Relaxed structures from a DFT study of interstitial Cr in ZrO2 (P21/c)

They can include metastable forms and reference structures, such as a clean host or a free molecule. Learned potentials proposed many of the starting structures, and made any amorphous part.

A periodic cell (CrO48Zr24, charge +3, atomic moments summing to 2.7 μB), relaxed in r2SCAN:
73
Lattice="6.0144 -5.2253 -5.2696 6.0144 5.2253 -5.2696 3.4302 0 10.5104" pbc="T T T"
O 8.585 0.786 -7.075
Zr 10.362 -0.163 -6.773
Zr 7.452 2.35 -6.43
Zr 7.096 -2.858 -6.183
O 9.102 -1.858 -6.176
O 10.945 1.263 -5.346
O 6.402 4.008 -5.262
O 11.384 -1.286 -5.172
O 6.214 -1.291 -5.11
O 8.06 -3.434 -4.404
O 8.072 1.777 -4.436
Zr 9.864 -2.457 -4.141
Zr 9.846 2.814 -4.131
Zr 6.992 0.167 -3.737
Zr 12.071 0.207 -3.734
O 8.681 -0.849 -3.533
O 5.345 -3.873 -2.687
O 10.474 1.323 -2.736
O 5.009 1.527 -2.659
Cr 3.256 2.454 -2.563
O 5.912 3.902 -2.569
O 10.96 -1.368 -2.516
O 5.815 -1.303 -2.502
O 7.69 -4.365 -1.785
O 7.55 0.829 -1.845
O 12.811 0.838 -1.829
O 2.49 0.906 -1.768
Zr 14.552 -0.22 -1.616
Zr 4.286 -0.274 -1.461
Zr 9.398 -0.22 -1.531
Zr 6.515 -2.822 -1.076
Zr 6.497 2.414 -1.063
O 3.127 -1.794 -0.834
O 8.247 -1.752 -0.828
O 8.238 3.438 -0.836
O 4.898 1.238 -0.064
O 10.048 1.225 -0.12
O 5.422 -1.287 0.136
O 10.572 -1.294 0.107
O 7.25 -3.49 0.829
O 7.227 1.725 0.827
O 12.367 1.69 0.842
Zr 8.979 -2.428 1.099
Zr 8.971 2.777 1.089
Zr 11.194 0.172 1.513
Zr 0.949 0.218 1.59
Zr 6.066 0.188 1.553
O 12.983 -1.053 1.848
O 7.835 -0.876 1.825
O 2.689 -0.841 1.804
O 7.79 4.33 1.78
O 4.498 1.334 2.548
O 9.675 1.28 2.506
O 9.616 -3.924 2.553
O 10.133 3.833 2.686
O 4.99 -1.37 2.756
O 10.195 -1.439 2.755
O 6.816 0.853 3.506
Zr 3.405 -0.242 3.744
Zr 8.513 -0.243 3.718
Zr 5.624 -2.864 4.155
Zr 5.607 2.397 4.166
O 7.396 3.462 4.419
O 7.376 -1.795 4.458
O 9.26 1.244 5.125
O 9.103 -4.015 5.223
O 4.091 1.24 5.178
O 4.535 -1.312 5.36
Zr 8.403 2.868 6.094
O 6.401 1.767 6.18
Zr 8.03 -2.402 6.421
Zr 5.139 0.117 6.768
O 6.892 -0.87 7.108

A periodic cell (CrO48Zr24, charge +3, atomic moments summing to 2.7 μB), relaxed in r2SCAN:
73
Lattice="6.0144 -5.2253 -5.2696 6.0144 5.2253 -5.2696 3.4302 0 10.5104" pbc="T T T"
O 8.589 0.91 -7.101
Zr 10.287 -0.212 -6.82
Zr 7.331 -2.865 -6.374
Zr 7.356 2.35 -6.334
O 9.032 -1.678 -6.087
O 10.906 1.251 -5.354
O 11.442 -1.261 -5.162
O 6.282 -1.317 -5.11
O 6.294 3.928 -5.114
O 8.19 -3.634 -4.57
O 8.164 1.568 -4.455
Zr 9.901 -2.447 -4.418
Zr 4.742 2.805 -4.09
Zr 9.798 2.782 -4.131
Zr 6.934 0.124 -3.699
Zr 12.131 0.22 -3.732
O 8.54 -1.299 -3.225
O 5.407 -3.926 -2.712
O 5.402 1.288 -2.744
O 10.514 1.26 -2.729
O 5.795 -1.378 -2.465
O 5.858 3.862 -2.496
O 10.798 -1.514 -2.396
O 7.817 -4.132 -1.879
Cr 9.135 -2.769 -1.918
O 2.561 0.89 -1.831
O 7.744 0.871 -1.843
O 12.853 0.858 -1.827
Zr 4.237 -0.249 -1.497
Zr 14.6 -0.234 -1.525
Zr 9.475 -0.063 -1.438
Zr 6.546 2.366 -1.122
Zr 6.34 -2.823 -1.027
O 3.041 -1.734 -0.727
O 8.16 -1.684 -0.731
O 8.201 3.519 -0.741
O 4.978 1.25 -0.163
O 10.114 1.349 -0.079
O 5.376 -1.298 0.155
O 10.513 -1.221 0.169
O 7.261 -3.54 0.799
O 7.28 1.684 0.803
O 12.45 1.702 0.798
Zr 8.99 -2.375 1.183
Zr 8.987 2.821 1.152
Zr 0.931 0.193 1.502
Zr 6.089 0.19 1.524
Zr 11.248 0.22 1.551
O 12.957 -0.917 1.828
O 2.571 -0.993 1.929
O 7.767 -0.919 1.856
O 7.743 4.264 1.896
O 4.385 1.273 2.415
O 9.662 -3.92 2.471
O 9.644 1.318 2.54
O 4.971 -1.403 2.762
O 10.111 -1.356 2.777
O 10.134 3.862 2.762
O 6.799 0.847 3.432
Zr 3.439 -0.361 3.746
Zr 8.573 -0.225 3.764
Zr 5.714 -2.838 4.182
Zr 5.818 2.395 4.215
O 7.381 -1.724 4.491
O 7.421 3.502 4.519
O 3.926 1.453 4.904
O 9.216 -3.975 5.141
O 9.214 1.237 5.171
O 4.539 -1.207 5.393
O 6.365 1.714 6.089
Zr 8.137 -2.429 6.383
Zr 5.264 0.163 6.838
O 6.921 -0.94 7.127

A periodic cell (CrO48Zr24, charge -2), relaxed in r2SCAN:
73
Lattice="6.0144 -5.2253 -5.2696 6.0144 5.2253 -5.2696 3.4302 0 10.5104" pbc="T T T"
O 8.515 0.891 -7.062
Zr 10.255 -0.218 -6.769
Zr 7.353 2.421 -6.352
Zr 7.389 -2.918 -6.27
O 9.069 -1.714 -6.052
O 10.924 1.273 -5.37
O 6.251 -1.249 -5.214
O 11.455 -1.243 -5.172
O 6.141 3.893 -5.148
O 8.124 1.829 -4.452
O 8.011 -3.328 -4.259
Zr 9.853 -2.397 -4.146
Zr 7.001 0.234 -3.821
Zr 12.064 0.232 -3.748
O 8.743 -0.756 -3.501
O 5.424 1.336 -2.821
O 5.245 -3.865 -2.704
O 5.99 -1.42 -2.651
O 10.528 1.378 -2.748
O 11.01 -1.342 -2.525
O 5.769 3.846 -2.503
O 7.622 -4.45 -1.776
O 7.664 0.834 -1.82
O 2.675 0.887 -1.832
O 12.832 0.863 -1.829
Zr 4.443 -0.248 -1.716
Zr 9.411 -0.221 -1.553
Zr 14.569 -0.228 -1.543
Zr 6.515 -2.86 -1.144
Zr 6.478 2.374 -1.109
O 8.311 -1.818 -0.885
O 8.234 3.428 -0.867
O 3.042 -1.607 -0.793
O 4.8 1.295 -0.16
O 10.043 1.251 -0.129
O 5.617 -1.33 -0.006
O 10.57 -1.275 0.101
Cr 2.962 0.324 0.147
O 7.268 -3.511 0.812
O 7.186 1.749 0.795
O 12.366 1.733 0.791
Zr 3.911 -2.281 1.03
Zr 8.986 -2.403 1.099
Zr 8.939 2.808 1.083
Zr 0.785 0.176 1.534
Zr 5.953 0.184 1.487
Zr 11.197 0.207 1.519
O 7.776 -0.895 1.766
O 12.929 -0.877 1.803
O 2.577 -0.832 1.792
O 7.803 4.345 1.795
O 9.661 -3.927 2.536
O 9.621 1.345 2.481
O 4.465 1.365 2.602
O 10.124 -1.367 2.7
O 4.956 -1.327 2.744
O 10.142 3.873 2.73
O 6.809 0.865 3.408
Zr 3.366 -0.217 3.746
Zr 8.537 -0.242 3.674
Zr 5.621 2.37 4.146
Zr 5.619 -2.848 4.15
O 7.341 -1.748 4.398
O 7.331 3.472 4.416
O 9.224 1.259 5.088
O 9.063 -3.954 5.153
O 4.046 1.232 5.182
O 4.514 -1.284 5.379
O 6.384 1.692 6.05
Zr 8.151 -2.427 6.303
Zr 8.076 2.812 6.344
Zr 5.2 0.186 6.799
O 6.945 -0.921 7.013

A periodic cell (CrO96Zr48, charge +4, atomic moments summing to 1.8 μB), relaxed in r2SCAN:
145
Lattice="-4.2916 10.4506 -5.2504 -4.2916 -10.4506 -5.2504 -6.8758 0 10.5295" pbc="T T T"
Zr -7.994 0.238 -8.831
O -8.811 -1.327 -7.752
O -6.929 -4.344 -7.079
O -6.987 0.854 -7.069
Zr -10.434 -0.218 -6.713
Zr -8.089 -2.817 -6.356
Zr -8.119 2.446 -6.322
O -6.355 -1.735 -6.161
O -6.361 3.484 -6.086
O -4.539 -3.953 -5.374
O -4.54 1.273 -5.36
O -4.501 6.533 -5.373
O -4.575 -9.142 -5.313
O -9.683 1.265 -5.327
O -9.206 -1.267 -5.178
O -7.362 -3.459 -4.441
O -7.34 1.784 -4.43
O -7.366 6.985 -4.418
Zr -5.693 -7.588 -4.16
Zr -10.746 -2.492 -4.225
Zr -5.604 -2.406 -4.173
Zr -5.664 8.051 -4.156
Zr -5.592 2.857 -4.147
Zr -8.442 0.215 -3.806
Zr -8.542 -5.023 -3.734
Zr -3.412 -4.988 -3.722
Zr -3.385 0.217 -3.721
Zr -8.539 5.434 -3.725
Zr -3.373 5.463 -3.743
O -6.735 -0.83 -3.514
O -6.793 4.369 -3.46
O -6.808 -6.07 -3.447
O -11.924 -0.92 -3.44
O -5.092 -9.045 -2.665
O -10.117 -3.922 -2.735
O -4.971 -3.876 -2.74
O -10.111 1.313 -2.699
O -4.959 1.358 -2.732
O -4.956 6.588 -2.748
O -9.472 -1.463 -2.629
O -4.474 -6.561 -2.528
O -4.46 -1.346 -2.522
O -9.635 3.862 -2.52
O -4.46 3.902 -2.523
O -7.787 -4.424 -1.797
O -2.639 -4.348 -1.809
Zr -10.893 -0.361 -1.787
O -7.82 0.808 -1.816
O -2.632 0.88 -1.8
O -7.794 6.065 -1.801
O -13.035 0.721 -1.573
Zr -6.03 5.029 -1.555
Zr -6.043 -5.456 -1.514
Zr -6.036 -0.226 -1.53
Zr -8.885 -2.896 -1.087
Zr -3.822 -2.821 -1.108
Zr -8.873 2.445 -1.143
Zr -3.844 2.398 -1.103
Zr -8.998 7.578 -1.107
O -7.206 3.44 -0.867
O -7.243 -7.004 -0.799
O -7.181 -1.789 -0.843
O -2.054 -1.752 -0.824
O -2.104 3.499 -0.828
O -7.256 8.66 -0.833
O -12.355 -1.56 -0.747
O -10.54 -3.964 -0.097
O -5.379 -3.966 -0.109
O -5.434 1.259 -0.108
O -10.554 6.452 -0.088
O -5.378 6.485 -0.129
O -9.957 -1.32 0.048
O -10.963 1.014 0.011
O -10.065 -6.501 0.124
O -4.914 -6.501 0.112
O -4.892 -1.267 0.116
Cr -12.59 0.205 0.09
O -10.083 3.889 0.118
O -4.951 3.948 0.117
O -8.191 -3.517 0.83
O -13.334 -3.424 0.828
O -8.382 1.742 0.77
O -3.118 1.769 0.835
O -8.213 6.936 0.805
O -8.234 -8.744 0.92
O -13.391 1.681 0.867
Zr -6.5 -7.635 1.1
Zr -11.541 -2.501 1.093
Zr -6.454 -2.418 1.105
Zr -6.5 2.807 1.115
Zr -11.619 2.921 1.188
Zr -9.377 -5.033 1.543
Zr -4.27 0.214 1.528
Zr -9.398 5.451 1.543
O -12.835 -0.738 1.609
Zr -9.373 0.151 1.588
O -7.675 -6.123 1.833
O -7.669 -0.896 1.817
O -2.493 -0.816 1.802
O -7.691 4.324 1.808
O -12.84 4.357 1.831
O -10.953 -3.891 2.533
O -5.834 -3.911 2.524
O -5.873 1.334 2.517
O -10.974 6.578 2.542
O -10.994 1.376 2.559
O -10.518 -6.553 2.747
O -5.348 -1.367 2.742
O -10.587 -1.344 2.71
O -5.353 3.851 2.735
O -10.489 3.915 2.763
O -10.475 9.109 2.763
O -8.612 6.164 3.445
O -8.659 -4.386 3.478
O -8.667 0.836 3.462
O -3.575 0.831 3.499
Zr -6.933 -5.468 3.737
Zr -12.102 -5.42 3.739
Zr -6.907 -0.236 3.746
Zr -6.911 4.995 3.721
Zr -12.067 -0.151 3.784
Zr -12.077 5.034 3.766
Zr -9.938 -7.935 4.168
Zr -9.83 -2.836 4.176
Zr -9.825 2.404 4.175
Zr -4.707 2.396 4.175
Zr -9.845 7.625 4.16
O -8.1 -1.76 4.441
O -8.094 3.473 4.433
O -8.123 -7.034 4.46
O -6.262 1.245 5.17
O -10.933 -6.487 5.376
O -10.919 -1.251 5.363
O -5.771 -1.287 5.383
O -10.916 3.983 5.378
O -10.882 9.253 5.394
O -9.1 -3.471 6.094
O -9.088 1.753 6.089
Zr -7.367 -2.408 6.374
Zr -7.362 2.834 6.358
Zr -5.151 0.166 6.767
O -8.505 -0.85 7.081
O -8.52 4.385 7.054
O -6.634 1.358 7.805
Zr -7.792 -0.203 9.003

A periodic cell (CrO96Zr48, charge +2, atomic moments summing to 3.4 μB), relaxed in r2SCAN:
145
Lattice="-4.2916 10.4506 -5.2504 -4.2916 -10.4506 -5.2504 -6.8758 0 10.5295" pbc="T T T"
Zr -7.932 0.204 -8.834
O -8.826 -1.342 -7.724
O -6.929 -4.348 -7.057
O -6.996 0.85 -7.024
Zr -10.419 -0.215 -6.713
Zr -8.109 -2.835 -6.334
Zr -8.123 2.432 -6.324
O -6.372 -1.744 -6.099
O -6.371 3.488 -6.068
O -4.532 -3.952 -5.363
O -4.541 1.274 -5.365
O -4.524 6.507 -5.354
O -4.561 -9.169 -5.319
O -9.682 1.271 -5.345
O -9.207 -1.266 -5.149
O -7.365 -3.471 -4.42
O -7.344 1.779 -4.419
O -7.38 6.967 -4.417
Zr -10.76 -2.446 -4.177
Zr -5.613 -2.402 -4.153
Zr -5.667 -7.591 -4.144
Zr -5.607 2.853 -4.137
Zr -5.671 8.043 -4.135
Zr -8.462 0.223 -3.783
Zr -8.552 -5.012 -3.711
Zr -3.396 -4.995 -3.716
Zr -3.391 0.217 -3.717
Zr -8.552 5.438 -3.705
Zr -3.386 5.455 -3.722
O -6.756 -0.844 -3.471
O -6.817 -6.076 -3.435
O -11.921 -0.887 -3.438
O -6.807 4.366 -3.436
O -10.072 1.328 -2.764
O -5.069 -9.06 -2.679
O -10.129 -3.897 -2.712
O -4.972 -3.879 -2.73
O -4.962 1.353 -2.729
O -4.965 6.578 -2.727
O -9.513 -1.417 -2.583
O -4.481 -6.56 -2.509
O -4.471 -1.346 -2.507
O -9.647 3.864 -2.491
O -4.474 3.893 -2.505
O -7.79 -4.387 -1.788
O -2.641 -4.351 -1.799
O -7.813 0.829 -1.791
O -2.64 0.88 -1.795
O -7.8 6.087 -1.787
Zr -10.944 -0.252 -1.715
O -12.887 0.864 -1.703
Zr -6.052 -5.448 -1.507
Zr -6.049 -0.22 -1.512
Zr -6.06 5.006 -1.522
Zr -8.928 -2.867 -1.077
Zr -3.833 -2.829 -1.095
Zr -8.949 2.398 -1.086
Zr -3.836 2.399 -1.089
Zr -8.998 7.604 -1.086
O -7.247 -6.979 -0.798
O -7.212 -1.766 -0.818
O -2.094 -1.747 -0.812
O -12.395 -1.624 -0.76
O -7.24 3.47 -0.811
O -2.098 3.494 -0.813
O -7.258 8.68 -0.81
O -10.552 -3.955 -0.082
O -5.402 -3.962 -0.099
O -10.602 1.218 -0.114
O -5.413 1.267 -0.1
O -10.56 6.488 -0.081
O -5.396 6.488 -0.104
O -10.072 -6.494 0.143
O -4.916 -6.492 0.128
O -10.018 -1.291 0.076
O -4.909 -1.265 0.13
Cr -12.715 0.12 0.103
O -10.067 3.952 0.14
O -4.928 3.959 0.128
O -13.353 -3.452 0.848
O -8.21 -3.498 0.838
O -8.253 1.753 0.836
O -3.095 1.758 0.838
O -8.222 6.959 0.832
O -8.225 -8.722 0.872
O -13.402 1.731 0.895
Zr -6.496 -7.618 1.104
Zr -11.581 -2.459 1.127
Zr -6.477 -2.398 1.121
Zr -6.494 2.83 1.126
Zr -11.611 2.887 1.155
Zr -9.394 0.206 1.54
Zr -4.269 0.223 1.54
Zr -9.39 -5.017 1.552
Zr -9.403 5.458 1.554
O -7.677 -6.107 1.839
O -7.675 -0.876 1.823
O -12.859 -0.815 1.789
O -2.519 -0.843 1.821
O -12.826 4.361 1.843
O -7.682 4.356 1.834
O -10.969 -3.889 2.546
O -5.837 -3.892 2.535
O -5.851 1.347 2.535
O -10.998 1.352 2.526
O -10.981 6.583 2.553
O -10.537 -1.346 2.735
O -10.508 -6.556 2.765
O -5.356 -1.349 2.762
O -10.493 3.897 2.771
O -5.351 3.876 2.761
O -10.483 9.122 2.794
O -8.656 -4.359 3.475
O -8.671 0.859 3.462
O -3.55 0.853 3.488
O -8.636 6.14 3.472
Zr -6.921 5.003 3.747
Zr -12.089 -5.432 3.759
Zr -6.925 -5.448 3.754
Zr -12.081 -0.19 3.767
Zr -6.923 -0.215 3.752
Zr -12.078 5.02 3.77
Zr -9.888 -7.986 4.175
Zr -9.831 -2.823 4.181
Zr -9.832 2.396 4.177
Zr -4.703 2.397 4.181
Zr -9.854 7.622 4.184
O -8.124 -6.969 4.483
O -8.1 -1.741 4.46
O -8.102 3.479 4.457
O -6.265 1.262 5.18
O -10.932 -6.489 5.392
O -10.927 -1.256 5.382
O -5.773 -1.266 5.406
O -10.92 3.97 5.395
O -10.965 9.187 5.429
O -9.091 -3.471 6.103
O -9.089 1.745 6.099
Zr -7.358 -2.39 6.388
Zr -7.36 2.828 6.379
Zr -5.119 0.203 6.809
O -8.52 -0.857 7.097
O -8.528 4.369 7.08
O -6.65 1.354 7.819
Zr -7.8 -0.213 9.025

A periodic cell (CrO96Zr48, atomic moments summing to 1.8 μB), relaxed in r2SCAN:
145
Lattice="-4.2916 10.4506 -5.2504 -4.2916 -10.4506 -5.2504 -6.8758 0 10.5295" pbc="T T T"
Zr -7.838 0.19 -8.871
O -8.827 -1.36 -7.735
O -6.921 -4.359 -7.063
O -6.973 0.856 -7.007
Zr -10.383 -0.213 -6.74
Zr -8.104 -2.839 -6.351
Zr -8.119 2.414 -6.337
O -6.373 -1.755 -6.075
O -6.366 3.484 -6.074
O -4.529 -3.953 -5.366
O -4.53 1.269 -5.365
O -4.536 6.488 -5.366
O -4.568 -9.166 -5.347
O -9.68 1.266 -5.344
O -9.194 -1.266 -5.16
O -7.361 -3.476 -4.422
O -7.345 1.774 -4.418
O -7.372 6.963 -4.427
Zr -10.748 -2.424 -4.168
Zr -5.615 -2.402 -4.151
Zr -5.633 -7.609 -4.149
Zr -5.604 2.845 -4.147
Zr -5.657 8.045 -4.141
Zr -8.485 0.217 -3.765
Zr -8.535 -5.021 -3.723
Zr -3.381 -5 -3.725
Zr -3.384 0.217 -3.726
Zr -8.545 5.438 -3.714
Zr -3.357 5.463 -3.743
O -6.757 -0.842 -3.475
O -6.8 -6.092 -3.447
O -11.918 -0.882 -3.447
O -6.8 4.362 -3.444
O -10.061 1.345 -2.754
O -5.053 -9.056 -2.685
O -10.116 -3.908 -2.736
O -4.963 -3.882 -2.738
O -4.952 1.35 -2.737
O -4.951 6.565 -2.745
O -9.517 -1.417 -2.596
O -4.464 -6.555 -2.512
O -4.464 -1.347 -2.515
O -9.631 3.876 -2.498
O -4.467 3.886 -2.515
O -7.776 -4.402 -1.808
O -2.635 -4.352 -1.805
O -7.789 0.836 -1.795
O -2.633 0.871 -1.803
O -7.785 6.093 -1.798
O -12.875 0.864 -1.712
Zr -10.999 -0.23 -1.633
Zr -6.047 -5.453 -1.517
Zr -6.042 -0.223 -1.519
Zr -6.046 5.004 -1.531
Zr -8.936 -2.863 -1.11
Zr -3.83 -2.834 -1.101
Zr -8.948 2.393 -1.086
Zr -3.818 2.4 -1.097
Zr -8.98 7.614 -1.093
O -7.173 -1.796 -0.852
O -7.234 -6.987 -0.805
O -12.397 -1.677 -0.798
O -2.104 -1.746 -0.824
O -7.23 3.478 -0.814
O -2.08 3.489 -0.831
O -7.243 8.69 -0.816
O -10.532 -3.972 -0.098
O -5.39 -3.973 -0.105
O -10.567 1.298 -0.108
O -5.399 1.267 -0.108
O -10.55 6.505 -0.092
O -5.387 6.487 -0.117
O -9.876 -1.317 0.026
O -10.058 -6.501 0.139
O -4.908 -6.5 0.124
O -4.898 -1.266 0.126
Cr -12.718 0.065 0.135
O -10.048 3.982 0.125
O -4.916 3.954 0.12
O -13.357 -3.458 0.827
O -8.192 -3.511 0.822
O -8.237 1.745 0.831
O -3.083 1.757 0.83
O -8.21 6.962 0.825
O -8.218 -8.717 0.866
O -13.385 1.779 0.901
Zr -6.485 -7.618 1.112
Zr -11.565 -2.356 1.075
Zr -6.485 -2.393 1.108
Zr -6.498 2.823 1.117
Zr -11.602 2.871 1.134
Zr -9.392 -5.003 1.544
Zr -9.45 0.189 1.515
Zr -4.26 0.223 1.532
Zr -9.392 5.459 1.542
O -7.664 -6.103 1.83
O -7.675 -0.881 1.811
O -2.521 -0.849 1.809
O -12.807 4.379 1.828
O -7.67 4.355 1.825
O -12.924 -0.893 1.873
O -10.946 -3.872 2.545
O -5.821 -3.884 2.524
O -11.011 1.349 2.536
O -5.84 1.344 2.527
O -10.973 6.578 2.542
O -10.495 -1.324 2.746
O -10.489 -6.571 2.763
O -5.347 -1.346 2.756
O -10.481 3.888 2.762
O -5.341 3.87 2.754
O -10.479 9.116 2.78
O -8.664 0.865 3.449
O -8.636 -4.35 3.467
O -3.535 0.853 3.478
O -8.636 6.122 3.463
Zr -12.062 -5.43 3.744
Zr -6.912 -5.442 3.745
Zr -6.928 -0.216 3.731
Zr -6.911 5.003 3.747
Zr -12.085 -0.213 3.766
Zr -12.072 5.008 3.755
Zr -9.856 -8.024 4.186
Zr -9.833 -2.827 4.162
Zr -9.825 2.387 4.167
Zr -4.692 2.393 4.175
Zr -9.852 7.611 4.185
O -8.089 3.472 4.449
O -8.102 -6.964 4.465
O -8.094 -1.74 4.453
O -6.255 1.258 5.169
O -10.92 -6.486 5.386
O -10.923 -1.264 5.381
O -5.764 -1.264 5.395
O -10.909 3.963 5.388
O -10.986 9.156 5.404
O -9.084 -3.469 6.094
O -9.076 1.744 6.096
Zr -7.347 -2.389 6.377
Zr -7.338 2.823 6.376
Zr -5.097 0.195 6.807
O -8.516 -0.86 7.086
O -8.503 4.37 7.065
O -6.648 1.339 7.806
Zr -7.784 -0.219 9.021

A periodic cell (CrO96Zr48, charge -2), relaxed in r2SCAN:
145
Lattice="-4.2916 10.4506 -5.2504 -4.2916 -10.4506 -5.2504 -6.8758 0 10.5295" pbc="T T T"
Zr -7.766 0.216 -8.961
O -8.819 -1.372 -7.761
O -6.928 -4.363 -7.071
O -6.992 0.815 -7.005
Zr -10.351 -0.213 -6.767
Zr -8.112 -2.838 -6.367
Zr -8.111 2.39 -6.364
O -6.381 -1.774 -6.071
O -6.358 3.467 -6.103
O -4.582 -9.176 -5.384
O -4.54 -3.939 -5.382
O -4.538 1.276 -5.374
O -4.55 6.488 -5.371
O -9.692 1.261 -5.343
O -9.196 -1.268 -5.166
O -7.368 -3.488 -4.427
O -7.362 1.772 -4.423
O -7.371 6.985 -4.417
Zr -5.607 -7.618 -4.16
Zr -10.76 -2.399 -4.151
Zr -5.627 -2.395 -4.16
Zr -5.612 2.833 -4.163
Zr -5.629 8.054 -4.16
Zr -3.363 5.466 -3.754
Zr -8.537 -5.032 -3.733
Zr -3.391 -4.984 -3.73
Zr -8.531 0.216 -3.739
Zr -3.39 0.219 -3.74
Zr -8.538 5.437 -3.733
O -6.797 -6.111 -3.454
O -11.941 -0.851 -3.458
O -6.777 -0.846 -3.479
O -6.791 4.374 -3.47
O -10.119 -3.92 -2.754
O -4.96 6.559 -2.753
O -5.061 -9.062 -2.692
O -4.975 -3.875 -2.741
O -10.095 1.337 -2.733
O -4.955 1.346 -2.749
O -9.553 -1.407 -2.592
O -4.46 -6.553 -2.525
O -4.469 -1.342 -2.521
O -9.619 3.876 -2.528
O -4.476 3.876 -2.52
O -7.771 -4.422 -1.822
O -2.658 -4.349 -1.778
O -7.776 0.847 -1.813
O -2.635 0.871 -1.816
O -7.791 6.085 -1.797
Zr -6.044 -5.469 -1.525
Zr -11.129 -0.281 -1.509
Zr -6.052 -0.225 -1.53
O -12.948 0.764 -1.524
Zr -6.048 5.001 -1.536
Zr -8.945 -2.873 -1.138
Zr -3.834 -2.824 -1.097
Zr -8.971 2.383 -1.089
Zr -3.809 2.396 -1.106
Zr -8.97 7.624 -1.096
O -12.28 -1.958 -0.978
O -7.155 -1.814 -0.874
O -7.234 -7.003 -0.808
O -2.103 -1.738 -0.83
O -7.215 3.463 -0.847
O -2.085 3.491 -0.84
O -7.235 8.694 -0.818
O -10.507 -4.006 -0.121
O -5.378 -3.983 -0.114
O -10.567 1.336 -0.123
O -5.389 1.261 -0.119
O -5.393 6.487 -0.125
O -9.802 -1.367 0.015
O -10.064 -6.52 0.134
O -4.906 -6.508 0.109
O -4.899 -1.264 0.126
O -4.91 3.949 0.111
O -9.992 4.022 0.073
Cr -12.187 0.543 0.742
O -13.376 -3.463 0.824
O -8.175 -3.535 0.799
O -8.222 1.736 0.802
O -3.074 1.753 0.823
O -8.223 6.977 0.841
O -8.245 -8.699 0.904
Zr -11.577 -2.283 0.995
O -13.557 2.007 1.009
Zr -6.483 -7.63 1.121
Zr -6.495 -2.395 1.096
Zr -6.505 2.81 1.093
Zr -11.63 2.948 1.101
Zr -9.405 -4.998 1.532
Zr -9.486 0.174 1.49
Zr -4.25 0.222 1.53
Zr -9.395 5.449 1.533
O -7.654 -6.089 1.811
O -7.674 -0.91 1.813
O -2.517 -0.853 1.799
O -7.657 4.35 1.797
O -12.799 4.502 1.829
O -12.944 -0.943 1.869
O -10.952 -3.868 2.515
O -5.811 -3.878 2.513
O -11.105 1.299 2.47
O -5.838 1.336 2.515
O -10.967 6.585 2.53
O -10.485 -6.578 2.76
O -10.489 -1.345 2.767
O -5.342 -1.345 2.754
O -10.481 3.875 2.762
O -5.338 3.853 2.75
O -10.485 9.105 2.751
O -8.686 0.871 3.428
O -8.63 -4.337 3.454
O -3.531 0.844 3.481
O -8.685 6.001 3.475
Zr -12.054 -5.429 3.726
Zr -6.894 -5.424 3.716
Zr -12.092 -0.235 3.733
Zr -6.944 -0.218 3.711
Zr -6.918 4.987 3.738
Zr -12.074 5.025 3.751
Zr -9.845 -2.826 4.144
Zr -9.821 -8.045 4.217
Zr -9.835 2.383 4.151
Zr -4.692 2.382 4.176
Zr -9.807 7.606 4.167
O -8.09 -6.936 4.423
O -8.1 -1.734 4.446
O -8.086 3.443 4.443
O -6.267 -3.923 5.145
O -6.26 1.251 5.155
O -10.941 -6.452 5.37
O -10.935 -1.258 5.378
O -5.766 -1.254 5.383
O -10.913 3.96 5.383
O -10.954 9.164 5.358
O -9.11 -3.431 6.099
O -9.081 1.74 6.084
Zr -7.352 -2.389 6.365
Zr -7.332 2.813 6.377
Zr -5.103 0.179 6.816
O -8.518 -0.85 7.071
O -8.512 4.354 7.057
O -6.641 1.336 7.797
Zr -7.77 -0.222 9.004
